Relaxed structures: TaP

In TaP, one P atom in 18 was replaced by N, Cl or Te. All runs used one cell of 36 atoms, in which the atoms and the lattice relaxed.

N substituting for P in TaP (I41md), 1 in 18, relaxed in r2SCAN (doubtful: the k-mesh, or the interpolation on it, may be too coarse):
{"group": "Imm2", "cell": {"a": 9.878, "b": 9.908, "c": 11.391}, "sites": [["N", "2b", 0, 0.5, 0.7511], ["P", "2a", 0, 0, 0.4998], ["P", "4c", 0.1644, 0.5, 0.0007], ["P", "4c", 0.167, 0, 0.2501], ["P", "4d", 0, 0.1655, 0.7482], ["P", "4d", 0, 0.3329, 0.5012], ["P", "8e", 0.1683, 0.3308, 0.2513], ["P", "8e", 0.1687, 0.1668, 0.9987], ["Ta", "2a", 0, 0, 0.0824], ["Ta", "2b", 0, 0.5, 0.3339], ["Ta", "4c", 0.1601, 0.5, 0.5904], ["Ta", "4c", 0.167, 0, 0.8335], ["Ta", "4d", 0, 0.1664, 0.3341], ["Ta", "4d", 0, 0.3318, 0.0843], ["Ta", "8e", 0.1574, 0.3404, 0.8296], ["Ta", "8e", 0.1674, 0.1663, 0.5829]]}

N substituting for P in TaP (I41md), 1 in 18, relaxed in PBEsol:
{"group": "Imm2", "cell": {"a": 9.832, "b": 9.865, "c": 11.286}, "sites": [["N", "2b", 0, 0.5, 0.7509], ["P", "2a", 0, 0, 0.5], ["P", "4c", 0.1643, 0.5, 0.0012], ["P", "4c", 0.1669, 0, 0.2502], ["P", "4d", 0, 0.165, 0.7484], ["P", "4d", 0, 0.3327, 0.501], ["P", "8e", 0.1685, 0.3304, 0.2516], ["P", "8e", 0.1689, 0.1668, 0.9988], ["Ta", "2a", 0, 0, 0.0822], ["Ta", "2b", 0, 0.5, 0.3335], ["Ta", "4c", 0.1597, 0.5, 0.5903], ["Ta", "4c", 0.1672, 0, 0.8334], ["Ta", "4d", 0, 0.1663, 0.3339], ["Ta", "4d", 0, 0.3315, 0.0844], ["Ta", "8e", 0.1571, 0.3406, 0.8294], ["Ta", "8e", 0.1674, 0.1662, 0.5826]]}

N substituting for P in TaP (I41md), 1 in 18, relaxed in r2SCAN+rVV10:
{"group": "Imm2", "cell": {"a": 9.859, "b": 9.892, "c": 11.358}, "sites": [["N", "2b", 0, 0.5, 0.751], ["P", "2a", 0, 0, 0.4998], ["P", "4c", 0.1644, 0.5, 0.0008], ["P", "4c", 0.167, 0, 0.2502], ["P", "4d", 0, 0.1654, 0.7482], ["P", "4d", 0, 0.3329, 0.5012], ["P", "8e", 0.1683, 0.3307, 0.2514], ["P", "8e", 0.1688, 0.1668, 0.9987], ["Ta", "2a", 0, 0, 0.0824], ["Ta", "2b", 0, 0.5, 0.3338], ["Ta", "4c", 0.16, 0.5, 0.5904], ["Ta", "4c", 0.167, 0, 0.8335], ["Ta", "4d", 0, 0.1664, 0.3341], ["Ta", "4d", 0, 0.3317, 0.0843], ["Ta", "8e", 0.1573, 0.3404, 0.8296], ["Ta", "8e", 0.1674, 0.1663, 0.5828]]}

Cl substituting for P in TaP (I41md), 1 in 18, relaxed in r2SCAN (doubtful: the k-mesh, or the interpolation on it, may be too coarse):
{"group": "Imm2", "cell": {"a": 9.961, "b": 9.999, "c": 11.375}, "sites": [["Cl", "2a", 0, 0, 0.0849], ["P", "2b", 0, 0.5, 0.3338], ["P", "4c", 0.1648, 0, 0.8332], ["P", "4c", 0.1674, 0.5, 0.5844], ["P", "4d", 0, 0.1678, 0.3337], ["P", "4d", 0, 0.3329, 0.0834], ["P", "8e", 0.1661, 0.1665, 0.5831], ["P", "8e", 0.1665, 0.3331, 0.8338], ["Ta", "2a", 0, 0, 0.6654], ["Ta", "2b", 0, 0.5, 0.9164], ["Ta", "4c", 0.1664, 0, 0.4157], ["Ta", "4c", 0.1668, 0.5, 0.1666], ["Ta", "4d", 0, 0.1694, 0.9142], ["Ta", "4d", 0, 0.3333, 0.6667], ["Ta", "8e", 0.1673, 0.3338, 0.4166], ["Ta", "8e", 0.1695, 0.1703, 0.1679]]}

Cl substituting for P in TaP (I41md), 1 in 18, relaxed in PBEsol:
{"group": "Imm2", "cell": {"a": 9.921, "b": 9.943, "c": 11.262}, "sites": [["Cl", "2a", 0, 0, 0.085], ["P", "2b", 0, 0.5, 0.3341], ["P", "4c", 0.1652, 0, 0.8332], ["P", "4c", 0.1669, 0.5, 0.5846], ["P", "4d", 0, 0.1679, 0.3342], ["P", "4d", 0, 0.3331, 0.0836], ["P", "8e", 0.1664, 0.1666, 0.5834], ["P", "8e", 0.1666, 0.3331, 0.834], ["Ta", "2a", 0, 0, 0.6653], ["Ta", "2b", 0, 0.5, 0.916], ["Ta", "4c", 0.1664, 0, 0.4155], ["Ta", "4c", 0.1667, 0.5, 0.1663], ["Ta", "4d", 0, 0.1683, 0.9146], ["Ta", "4d", 0, 0.3331, 0.6666], ["Ta", "8e", 0.1674, 0.3338, 0.4164], ["Ta", "8e", 0.1685, 0.1693, 0.1672]]}

Cl substituting for P in TaP (I41md), 1 in 18, relaxed in r2SCAN+rVV10:
{"group": "Imm2", "cell": {"a": 9.953, "b": 9.97, "c": 11.34}, "sites": [["Cl", "2a", 0, 0, 0.0849], ["P", "2b", 0, 0.5, 0.3338], ["P", "4c", 0.1649, 0, 0.8332], ["P", "4c", 0.1673, 0.5, 0.5844], ["P", "4d", 0, 0.1677, 0.3338], ["P", "4d", 0, 0.3329, 0.0835], ["P", "8e", 0.1662, 0.1665, 0.5832], ["P", "8e", 0.1665, 0.3331, 0.8339], ["Ta", "2a", 0, 0, 0.6654], ["Ta", "2b", 0, 0.5, 0.9164], ["Ta", "4c", 0.1664, 0, 0.4157], ["Ta", "4c", 0.1668, 0.5, 0.1666], ["Ta", "4d", 0, 0.1691, 0.9143], ["Ta", "4d", 0, 0.3332, 0.6667], ["Ta", "8e", 0.1673, 0.3338, 0.4166], ["Ta", "8e", 0.1693, 0.17, 0.1678]]}

Te substituting for P in TaP (I41md), 1 in 18, relaxed in r2SCAN (doubtful: the k-mesh, or the interpolation on it, may be too coarse):
{"group": "Imm2", "cell": {"a": 10.009, "b": 10.043, "c": 11.482}, "sites": [["P", "2b", 0, 0.5, 0.3337], ["P", "4c", 0.1656, 0, 0.8316], ["P", "4c", 0.167, 0.5, 0.5854], ["P", "4d", 0, 0.17, 0.3334], ["P", "4d", 0, 0.3342, 0.0831], ["P", "8e", 0.1641, 0.1652, 0.5818], ["P", "8e", 0.1668, 0.3352, 0.8347], ["Ta", "2a", 0, 0, 0.6655], ["Ta", "2b", 0, 0.5, 0.9172], ["Ta", "4c", 0.165, 0, 0.4157], ["Ta", "4c", 0.167, 0.5, 0.1661], ["Ta", "4d", 0, 0.1739, 0.9095], ["Ta", "4d", 0, 0.3334, 0.6668], ["Ta", "8e", 0.1674, 0.3345, 0.4173], ["Ta", "8e", 0.1739, 0.1766, 0.1705], ["Te", "2a", 0, 0, 0.0853]]}

Te substituting for P in TaP (I41md), 1 in 18, relaxed in PBEsol:
{"group": "Imm2", "cell": {"a": 9.961, "b": 9.997, "c": 11.374}, "sites": [["P", "2b", 0, 0.5, 0.3338], ["P", "4c", 0.1655, 0, 0.8319], ["P", "4c", 0.1672, 0.5, 0.5857], ["P", "4d", 0, 0.1703, 0.3335], ["P", "4d", 0, 0.3341, 0.0832], ["P", "8e", 0.1638, 0.165, 0.5818], ["P", "8e", 0.1668, 0.3352, 0.835], ["Ta", "2a", 0, 0, 0.6654], ["Ta", "2b", 0, 0.5, 0.9171], ["Ta", "4c", 0.1648, 0, 0.4153], ["Ta", "4c", 0.1671, 0.5, 0.1659], ["Ta", "4d", 0, 0.1736, 0.9097], ["Ta", "4d", 0, 0.3334, 0.6667], ["Ta", "8e", 0.1676, 0.3346, 0.4171], ["Ta", "8e", 0.1739, 0.1768, 0.1702], ["Te", "2a", 0, 0, 0.0859]]}

Te substituting for P in TaP (I41md), 1 in 18, relaxed in r2SCAN+rVV10:
{"group": "Imm2", "cell": {"a": 9.991, "b": 10.026, "c": 11.446}, "sites": [["P", "2b", 0, 0.5, 0.3337], ["P", "4c", 0.1657, 0, 0.8317], ["P", "4c", 0.1671, 0.5, 0.5854], ["P", "4d", 0, 0.17, 0.3334], ["P", "4d", 0, 0.3342, 0.0831], ["P", "8e", 0.164, 0.1652, 0.5818], ["P", "8e", 0.1668, 0.3352, 0.8347], ["Ta", "2a", 0, 0, 0.6655], ["Ta", "2b", 0, 0.5, 0.9171], ["Ta", "4c", 0.165, 0, 0.4157], ["Ta", "4c", 0.167, 0.5, 0.1661], ["Ta", "4d", 0, 0.1738, 0.9096], ["Ta", "4d", 0, 0.3334, 0.6668], ["Ta", "8e", 0.1674, 0.3345, 0.4172], ["Ta", "8e", 0.1738, 0.1766, 0.1705], ["Te", "2a", 0, 0, 0.0854]]}
